Tetragonal InGa3P2Sb2 from first principles

InGa3P2Sb2 was modelled from InAl3P2Sb2 (Cmm2; itself made from AlP by substitution) by replacing Al by Ga, then rearranging the P and Sb atoms into a pattern of space group C2.

Method
We optimised the atoms and lattice with plane-wave r2SCAN in VASP, keeping the symmetry. We then ran the hybrid SCAN0 (VASP) on the result. For comparison we relaxed it with PBEsol (VASP) and the machine-learned potential PET-OMat-S.

Computing times, on virtual CPUs of a shared AMD EPYC server
Method | k-points | One run
r2SCAN (VASP) | 4×4×4 | 3.7 min on 8 CPUs
PBEsol (VASP) | 4×4×4 | 2.8 min on 8 CPUs
SCAN (VASP) | 4×4×4 | 11 min on 6 CPUs
TM (VASP) | 4×4×4 | 6.3 min on 4 CPUs
SCAN0 (VASP) | 2×2×2 | 3.2 min on 16 CPUs
HSE06 (VASP) | 2×2×2 | 9.9 min on 16 CPUs
PET-OMat-S | n/a | under 1 s on 1 CPU
One run is the wall time to compute the 16-atom cell from scratch, at fixed geometry with those k-points, plus any analysis of its bands, orbitals and charges, which differs between methods.

Spin-orbit coupling is left out of the properties listed below, though the crystal holds Sb. The formation energy's elemental references include orthorhombic P. SCAN0 is a global hybrid on the meta-GGA SCAN. SCAN0 typically makes a semiconductor's gap 0.7 eV too wide.

Properties
Method | Band gap (eV) | Formation energy (eV/atom) | Volume per atom (Å³) | Bulk modulus (GPa)
r2SCAN | 0.00 | −0.253 | 25.87 | n/a
SCAN0 | 0.36 | n/a | n/a | n/a
PBEsol | 0.00 | −0.136 | 25.57 | n/a
PET-OMat-S | n/a | −0.166 | 26.82 | 52

It has no band gap in r2SCAN.

Stability
At 0 K, PET-OMat-S finds no imaginary vibration at the zone centre. In r2SCAN another ordering, of space group Cmm2, lies 13 meV/atom lower.

Structure
data_InGa3P2Sb2
_symmetry_space_group_name_H-M 'I-4m2'
_symmetry_Int_Tables_number 119
_cell_length_a 8.361
_cell_length_b 8.361
_cell_length_c 11.843
_cell_angle_alpha 90
_cell_angle_beta 90
_cell_angle_gamma 90
loop_
_atom_site_label
_atom_site_fract_x
_atom_site_fract_y
_atom_site_fract_z
Ga1 0.264 0.264 0
Ga2 0.5 0 0.25
Ga3 0 0.5 0.25
P1 0 0.2577 0.3812
Sb1 0.2566 0 0.12
In1 0 0 0.2652

In has 2 P at 2.56 and 2 Sb at 2.75 Å.